Relaxed structures: ScGeO

In ScGeO, one O atom in 8 was replaced by N, Cl or Se. All runs used one cell of 24 atoms, in which the atoms and the lattice relaxed.

ScGeO (P4/nmm), relaxed in r2SCAN:
{"group": "P4/nmm", "origin": 2, "cell": {"a": 3.711, "c": 6.809}, "sites": [["Ge", "2a", 0.25, 0.75, 0], ["O", "2b", 0.25, 0.75, 0.5], ["Sc", "2c", 0.25, 0.25, 0.3597]]}

ScGeO (P4/nmm), relaxed in PBEsol:
{"group": "P4/nmm", "origin": 2, "cell": {"a": 3.694, "c": 6.747}, "sites": [["Ge", "2a", 0.25, 0.75, 0], ["O", "2b", 0.25, 0.75, 0.5], ["Sc", "2c", 0.25, 0.25, 0.3596]]}

ScGeO (P4/nmm), relaxed in HSE06:
{"group": "P4/nmm", "origin": 2, "cell": {"a": 3.708, "c": 6.822}, "sites": [["Ge", "2a", 0.25, 0.75, 0], ["O", "2b", 0.25, 0.75, 0.5], ["Sc", "2c", 0.25, 0.25, 0.3607]]}

N substituting for O in ScGeO (P4/nmm), 1 in 8, relaxed in r2SCAN:
{"group": "I-4m2", "cell": {"a": 7.441, "c": 13.786}, "sites": [["Ge", "2c", 0, 0.5, 0.25], ["Ge", "2d", 0, 0.5, 0.75], ["Ge", "4e", 0, 0, 0.2503], ["Ge", "8h", 0.2496, 0.2504, 0.25], ["N", "2a", 0, 0, 0], ["O", "2b", 0, 0, 0.5], ["O", "4f", 0, 0.5, 0.5041], ["O", "8g", 0.2461, 0.2461, 0.5], ["Sc", "8i", 0, 0.2456, 0.0664], ["Sc", "8i", 0, 0.2495, 0.5687]]}

N substituting for O in ScGeO (P4/nmm), 1 in 8, relaxed in PBEsol:
{"group": "I-4m2", "cell": {"a": 7.407, "c": 13.644}, "sites": [["Ge", "2c", 0, 0.5, 0.25], ["Ge", "2d", 0, 0.5, 0.75], ["Ge", "4e", 0, 0, 0.2498], ["Ge", "8h", 0.2496, 0.2504, 0.25], ["N", "2a", 0, 0, 0], ["O", "2b", 0, 0, 0.5], ["O", "4f", 0, 0.5, 0.5041], ["O", "8g", 0.2463, 0.2463, 0.5], ["Sc", "8i", 0, 0.2458, 0.0665], ["Sc", "8i", 0, 0.2495, 0.5689]]}

N substituting for O in ScGeO (P4/nmm), 1 in 8, relaxed in HSE06:
{"group": "I-4m2", "cell": {"a": 7.435, "c": 13.826}, "sites": [["Ge", "2c", 0, 0.5, 0.25], ["Ge", "2d", 0, 0.5, 0.75], ["Ge", "4e", 0, 0, 0.2503], ["Ge", "8h", 0.2497, 0.2503, 0.25], ["N", "2a", 0, 0, 0], ["O", "2b", 0, 0, 0.5], ["O", "4f", 0, 0.5, 0.504], ["O", "8g", 0.2461, 0.2461, 0.5], ["Sc", "8i", 0, 0.2453, 0.0657], ["Sc", "8i", 0, 0.2496, 0.5681]]}

Cl substituting for O in ScGeO (P4/nmm), 1 in 8, relaxed in r2SCAN:
{"group": "I-4m2", "cell": {"a": 7.559, "c": 13.672}, "sites": [["Cl", "2a", 0, 0, 0], ["Ge", "2c", 0, 0.5, 0.25], ["Ge", "2d", 0, 0.5, 0.75], ["Ge", "4e", 0, 0, 0.2533], ["Ge", "8h", 0.2476, 0.2524, 0.75], ["O", "2b", 0, 0, 0.5], ["O", "4f", 0, 0.5, 0.503], ["O", "8g", 0.2469, 0.2469, 0.5], ["Sc", "8i", 0, 0.2443, 0.571], ["Sc", "8i", 0, 0.2833, 0.0791]]}

Cl substituting for O in ScGeO (P4/nmm), 1 in 8, relaxed in PBEsol:
{"group": "I-4m2", "cell": {"a": 7.522, "c": 13.541}, "sites": [["Cl", "2a", 0, 0, 0], ["Ge", "2c", 0, 0.5, 0.25], ["Ge", "2d", 0, 0.5, 0.75], ["Ge", "4e", 0, 0, 0.2518], ["Ge", "8h", 0.248, 0.252, 0.75], ["O", "2b", 0, 0, 0.5], ["O", "4f", 0, 0.5, 0.5043], ["O", "8g", 0.2473, 0.2473, 0.5], ["Sc", "8i", 0, 0.2442, 0.5713], ["Sc", "8i", 0, 0.2834, 0.0786]]}

Cl substituting for O in ScGeO (P4/nmm), 1 in 8, relaxed in HSE06:
{"group": "I-4m2", "cell": {"a": 7.539, "c": 13.712}, "sites": [["Cl", "2a", 0, 0, 0], ["Ge", "2c", 0, 0.5, 0.25], ["Ge", "2d", 0, 0.5, 0.75], ["Ge", "4e", 0, 0, 0.2537], ["Ge", "8h", 0.2475, 0.2525, 0.75], ["O", "2b", 0, 0, 0.5], ["O", "4f", 0, 0.5, 0.5024], ["O", "8g", 0.2471, 0.2471, 0.5], ["Sc", "8i", 0, 0.2443, 0.5706], ["Sc", "8i", 0, 0.2833, 0.0789]]}

Se substituting for O in ScGeO (P4/nmm), 1 in 8, relaxed in r2SCAN:
{"group": "I-4m2", "cell": {"a": 7.622, "c": 13.823}, "sites": [["Ge", "2c", 0, 0.5, 0.25], ["Ge", "2d", 0, 0.5, 0.75], ["Ge", "4e", 0, 0, 0.2524], ["Ge", "8h", 0.248, 0.252, 0.75], ["O", "2b", 0, 0, 0.5], ["O", "4f", 0, 0.5, 0.5069], ["O", "8g", 0.2398, 0.2398, 0.5], ["Sc", "8i", 0, 0.2422, 0.5695], ["Sc", "8i", 0, 0.2869, 0.0769], ["Se", "2a", 0, 0, 0]]}

Se substituting for O in ScGeO (P4/nmm), 1 in 8, relaxed in PBEsol:
{"group": "I-4m2", "cell": {"a": 7.584, "c": 13.675}, "sites": [["Ge", "2c", 0, 0.5, 0.25], ["Ge", "2d", 0, 0.5, 0.75], ["Ge", "4e", 0, 0, 0.2498], ["Ge", "8h", 0.2485, 0.2515, 0.75], ["O", "2b", 0, 0, 0.5], ["O", "4f", 0, 0.5, 0.5087], ["O", "8g", 0.2404, 0.2404, 0.5], ["Sc", "8i", 0, 0.2419, 0.5701], ["Sc", "8i", 0, 0.2876, 0.0763], ["Se", "2a", 0, 0, 0]]}

Se substituting for O in ScGeO (P4/nmm), 1 in 8, relaxed in HSE06:
{"group": "I-4m2", "cell": {"a": 7.612, "c": 13.859}, "sites": [["Ge", "2c", 0, 0.5, 0.25], ["Ge", "2d", 0, 0.5, 0.75], ["Ge", "4e", 0, 0, 0.2515], ["Ge", "8h", 0.2478, 0.2522, 0.75], ["O", "2b", 0, 0, 0.5], ["O", "4f", 0, 0.5, 0.5064], ["O", "8g", 0.2398, 0.2398, 0.5], ["Sc", "8i", 0, 0.2422, 0.5689], ["Sc", "8i", 0, 0.2871, 0.0767], ["Se", "2a", 0, 0, 0]]}
